Relaxed structures: Y2ScInN4

In Y2ScInN4, every In atom was replaced by Al or Ga. Each began in the structure of Y2ScInN4, and the atoms and the lattice relaxed within its symmetry.

Y2ScAlN4 (Pmm2), unstable to distortion according to a learned potential, relaxed in HSE06 (VASP):
{"group": "Pmm2", "cell": {"a": 3.218, "b": 4.715, "c": 6.469}, "sites": [["Al", "1a", 0, 0, 0.496], ["N", "1b", 0, 0.5, 0.0118], ["N", "1b", 0, 0.5, 0.4849], ["N", "1c", 0.5, 0, 0.2786], ["N", "1c", 0.5, 0, 0.7237], ["Sc", "1d", 0.5, 0.5, 0.2586], ["Y", "1a", 0, 0, 0.0091], ["Y", "1d", 0.5, 0.5, 0.7373]]}

Y2ScAlN4 (Pmm2), unstable to distortion according to a learned potential, relaxed in PBEsol (Quantum ESPRESSO):
{"group": "Pmm2", "cell": {"a": 3.21, "b": 4.698, "c": 6.447}, "sites": [["Al", "1a", 0, 0, 0.4957], ["N", "1b", 0, 0.5, 0.0131], ["N", "1b", 0, 0.5, 0.4844], ["N", "1c", 0.5, 0, 0.2785], ["N", "1c", 0.5, 0, 0.7246], ["Sc", "1d", 0.5, 0.5, 0.2572], ["Y", "1a", 0, 0, 0.0093], ["Y", "1d", 0.5, 0.5, 0.7372]]}

Y2ScAlN4 (Pmm2), unstable to distortion according to a learned potential, relaxed in r2SCAN (VASP):
{"group": "Pmm2", "cell": {"a": 3.226, "b": 4.732, "c": 6.493}, "sites": [["Al", "1a", 0, 0, 0.4958], ["N", "1b", 0, 0.5, 0.012], ["N", "1b", 0, 0.5, 0.4847], ["N", "1c", 0.5, 0, 0.2796], ["N", "1c", 0.5, 0, 0.7228], ["Sc", "1d", 0.5, 0.5, 0.2585], ["Y", "1a", 0, 0, 0.0093], ["Y", "1d", 0.5, 0.5, 0.7372]]}

Y2ScGaN4 (Pmm2), unstable to distortion according to a learned potential, relaxed in PBEsol (Quantum ESPRESSO):
{"group": "Pmm2", "cell": {"a": 3.251, "b": 4.73, "c": 6.455}, "sites": [["Ga", "1a", 0, 0, 0.4954], ["N", "1b", 0, 0.5, 0.0126], ["N", "1b", 0, 0.5, 0.4832], ["N", "1c", 0.5, 0, 0.2732], ["N", "1c", 0.5, 0, 0.7368], ["Sc", "1d", 0.5, 0.5, 0.2548], ["Y", "1a", 0, 0, 0.0084], ["Y", "1d", 0.5, 0.5, 0.7355]]}

Y2ScGaN4 (Pmm2), unstable to distortion according to a learned potential, relaxed in r2SCAN (VASP):
{"group": "Pmm2", "cell": {"a": 3.27, "b": 4.762, "c": 6.504}, "sites": [["Ga", "1a", 0, 0, 0.4956], ["N", "1b", 0, 0.5, 0.0116], ["N", "1b", 0, 0.5, 0.4838], ["N", "1c", 0.5, 0, 0.2736], ["N", "1c", 0.5, 0, 0.7347], ["Sc", "1d", 0.5, 0.5, 0.2562], ["Y", "1a", 0, 0, 0.0086], ["Y", "1d", 0.5, 0.5, 0.736]]}

Y2ScGaN4 (Pmm2), held on the lattice of Y2ScInN4, relaxed in HSE06 (VASP):
{"group": "Pmm2", "cell": {"a": 3.342, "b": 4.778, "c": 6.627}, "sites": [["Ga", "1a", 0, 0, 0.4931], ["N", "1b", 0, 0.5, 0.0121], ["N", "1b", 0, 0.5, 0.4847], ["N", "1c", 0.5, 0, 0.2727], ["N", "1c", 0.5, 0, 0.7379], ["Sc", "1d", 0.5, 0.5, 0.2568], ["Y", "1a", 0, 0, 0.0073], ["Y", "1d", 0.5, 0.5, 0.7354]]}

Y2ScGaN4 (Pmm2), held on the lattice of Y2ScInN4, relaxed in PBEsol (Quantum ESPRESSO):
{"group": "Pmm2", "cell": {"a": 3.336, "b": 4.764, "c": 6.602}, "sites": [["Ga", "1a", 0, 0, 0.4912], ["N", "1b", 0, 0.5, 0.0145], ["N", "1b", 0, 0.5, 0.4844], ["N", "1c", 0.5, 0, 0.2733], ["N", "1c", 0.5, 0, 0.7426], ["Sc", "1d", 0.5, 0.5, 0.2541], ["Y", "1a", 0, 0, 0.0063], ["Y", "1d", 0.5, 0.5, 0.7337]]}

Y2ScGaN4 (Pmm2), held on the lattice of Y2ScInN4, relaxed in r2SCAN (VASP):
{"group": "Pmm2", "cell": {"a": 3.357, "b": 4.796, "c": 6.654}, "sites": [["Ga", "1a", 0, 0, 0.4917], ["N", "1b", 0, 0.5, 0.0127], ["N", "1b", 0, 0.5, 0.4845], ["N", "1c", 0.5, 0, 0.2737], ["N", "1c", 0.5, 0, 0.74], ["Sc", "1d", 0.5, 0.5, 0.2561], ["Y", "1a", 0, 0, 0.0066], ["Y", "1d", 0.5, 0.5, 0.7346]]}
